Relaxed structures: Cs2La2SSe3

In Cs2La2SSe3, one Se atom in 12 (site 3 of 3) was replaced by As, I or Bi. All runs used one cell of 32 atoms, in which the atoms and the lattice relaxed.

As substituting for Se (site 3 of 3) in Cs2La2SSe3 (P3m1), 1 in 12, spin-polarized, relaxed in r2SCAN:
{"group": "P3m1", "cell": {"a": 8.876, "c": 16.671}, "sites": [["As", "1a", 0, 0, 0.8461], ["Cs", "1a", 0, 0, 0.4915], ["Cs", "1b", "1/3", "2/3", 0.9985], ["Cs", "3d", 0.3372, 0.1686, 0.0008], ["Cs", "3d", 0.5004, 0.0007, 0.4909], ["La", "1c", "2/3", "1/3", 0.2388], ["La", "1c", "2/3", "1/3", 0.7459], ["La", "3d", 0.1665, 0.333, 0.7443], ["La", "3d", 0.1666, 0.3333, 0.2386], ["S", "1a", 0, 0, 0.1514], ["S", "3d", 0.0003, 0.5002, 0.1515], ["Se", "1b", "1/3", "2/3", 0.3371], ["Se", "1b", "1/3", "2/3", 0.6474], ["Se", "3d", 0.0003, 0.5001, 0.8433], ["Se", "3d", 0.3334, 0.1667, 0.337], ["Se", "3d", 0.3344, 0.1672, 0.6474]]}

As substituting for Se (site 3 of 3) in Cs2La2SSe3 (P3m1), 1 in 12, spin-polarized, relaxed in PBEsol:
{"group": "P3m1", "cell": {"a": 8.762, "c": 16.345}, "sites": [["As", "1a", 0, 0, 0.8457], ["Cs", "1a", 0, 0, 0.4914], ["Cs", "1b", "1/3", "2/3", 0.9986], ["Cs", "3d", 0.3364, 0.1682, 0.0006], ["Cs", "3d", 0.5004, 0.0008, 0.4907], ["La", "1c", "2/3", "1/3", 0.2383], ["La", "1c", "2/3", "1/3", 0.7461], ["La", "3d", 0.1665, 0.333, 0.7446], ["La", "3d", 0.1666, 0.3333, 0.2383], ["S", "1a", 0, 0, 0.1509], ["S", "3d", 0.0003, 0.5002, 0.151], ["Se", "1b", "1/3", "2/3", 0.3377], ["Se", "1b", "1/3", "2/3", 0.6469], ["Se", "3d", 0.0003, 0.5002, 0.8444], ["Se", "3d", 0.3334, 0.1667, 0.3376], ["Se", "3d", 0.3343, 0.1672, 0.6469]]}

I substituting for Se (site 3 of 3) in Cs2La2SSe3 (P3m1), 1 in 12, relaxed in r2SCAN:
{"group": "P3m1", "cell": {"a": 8.889, "c": 16.709}, "sites": [["Cs", "1a", 0, 0, 0.492], ["Cs", "1b", "1/3", "2/3", 0.9978], ["Cs", "3d", 0.3507, 0.1753, 0.0056], ["Cs", "3d", 0.5021, 0.0042, 0.4898], ["I", "1a", 0, 0, 0.8577], ["La", "1c", "2/3", "1/3", 0.241], ["La", "1c", "2/3", "1/3", 0.7459], ["La", "3d", 0.1666, 0.3331, 0.2387], ["La", "3d", 0.1736, 0.3472, 0.7392], ["S", "1a", 0, 0, 0.1492], ["S", "3d", 0.5004, 0.0009, 0.1521], ["Se", "1b", "1/3", "2/3", 0.3366], ["Se", "1b", "1/3", "2/3", 0.6392], ["Se", "3d", 0.0031, 0.5016, 0.8425], ["Se", "3d", 0.3313, 0.1657, 0.6481], ["Se", "3d", 0.3318, 0.1659, 0.3369]]}

I substituting for Se (site 3 of 3) in Cs2La2SSe3 (P3m1), 1 in 12, relaxed in PBEsol:
{"group": "P3m1", "cell": {"a": 8.766, "c": 16.395}, "sites": [["Cs", "1a", 0, 0, 0.4919], ["Cs", "1b", "1/3", "2/3", 0.9979], ["Cs", "3d", 0.3501, 0.1751, 0.0056], ["Cs", "3d", 0.5021, 0.0041, 0.4897], ["I", "1a", 0, 0, 0.8579], ["La", "1c", "2/3", "1/3", 0.2408], ["La", "1c", "2/3", "1/3", 0.746], ["La", "3d", 0.1665, 0.3331, 0.2384], ["La", "3d", 0.1733, 0.3466, 0.7394], ["S", "1a", 0, 0, 0.1486], ["S", "3d", 0.5005, 0.001, 0.1516], ["Se", "1b", "1/3", "2/3", 0.3372], ["Se", "1b", "1/3", "2/3", 0.6384], ["Se", "3d", 0.0032, 0.5016, 0.8435], ["Se", "3d", 0.3315, 0.1658, 0.6473], ["Se", "3d", 0.3317, 0.1659, 0.3376]]}

Bi substituting for Se (site 3 of 3) in Cs2La2SSe3 (P3m1), 1 in 12, spin-polarized, relaxed in r2SCAN:
{"group": "P3m1", "cell": {"a": 8.905, "c": 16.793}, "sites": [["Bi", "1a", 0, 0, 0.8597], ["Cs", "1a", 0, 0, 0.491], ["Cs", "1b", "1/3", "2/3", 0.9955], ["Cs", "3d", 0.3546, 0.1773, 0.0059], ["Cs", "3d", 0.5012, 0.0024, 0.4893], ["La", "1c", "2/3", "1/3", 0.2413], ["La", "1c", "2/3", "1/3", 0.7447], ["La", "3d", 0.1665, 0.333, 0.2394], ["La", "3d", 0.1697, 0.3395, 0.7392], ["S", "1a", 0, 0, 0.1528], ["S", "3d", 0.0005, 0.5002, 0.1541], ["Se", "1b", "1/3", "2/3", 0.3371], ["Se", "1b", "1/3", "2/3", 0.6421], ["Se", "3d", 0.0012, 0.5006, 0.84], ["Se", "3d", 0.3329, 0.1665, 0.3372], ["Se", "3d", 0.3342, 0.1671, 0.6461]]}

Bi substituting for Se (site 3 of 3) in Cs2La2SSe3 (P3m1), 1 in 12, spin-polarized, relaxed in PBEsol:
{"group": "P3m1", "cell": {"a": 8.785, "c": 16.476}, "sites": [["Bi", "1a", 0, 0, 0.86], ["Cs", "1a", 0, 0, 0.4909], ["Cs", "1b", "1/3", "2/3", 0.9957], ["Cs", "3d", 0.3545, 0.1773, 0.0057], ["Cs", "3d", 0.5013, 0.0026, 0.4892], ["La", "1c", "2/3", "1/3", 0.2409], ["La", "1c", "2/3", "1/3", 0.7451], ["La", "3d", 0.1665, 0.3329, 0.239], ["La", "3d", 0.1698, 0.3395, 0.7392], ["S", "1a", 0, 0, 0.1523], ["S", "3d", 0.0004, 0.5002, 0.1538], ["Se", "1b", "1/3", "2/3", 0.3377], ["Se", "1b", "1/3", "2/3", 0.6411], ["Se", "3d", 0.0016, 0.5008, 0.8412], ["Se", "3d", 0.3328, 0.1664, 0.3378], ["Se", "3d", 0.3347, 0.1673, 0.6455]]}
